Relaxed structures: TiH2

In TiH2, every H atom was replaced by F, Cl or Br. Each began in the structure of TiH2, and the atoms and the lattice relaxed within its symmetry.

TiF2 (Fm-3m), spin-polarized, relaxed in PBE (GPAW):
{"group": "Fm-3m", "cell": {"a": 5.178}, "sites": [["F", "8c", 0.25, 0.25, 0.25], ["Ti", "4a", 0, 0, 0]]}

TiBr2 (Fm-3m), spin-polarized, relaxed in MS2 (GPAW):
{"group": "Fm-3m", "cell": {"a": 6.69}, "sites": [["Br", "8c", 0.25, 0.25, 0.25], ["Ti", "4a", 0, 0, 0]]}
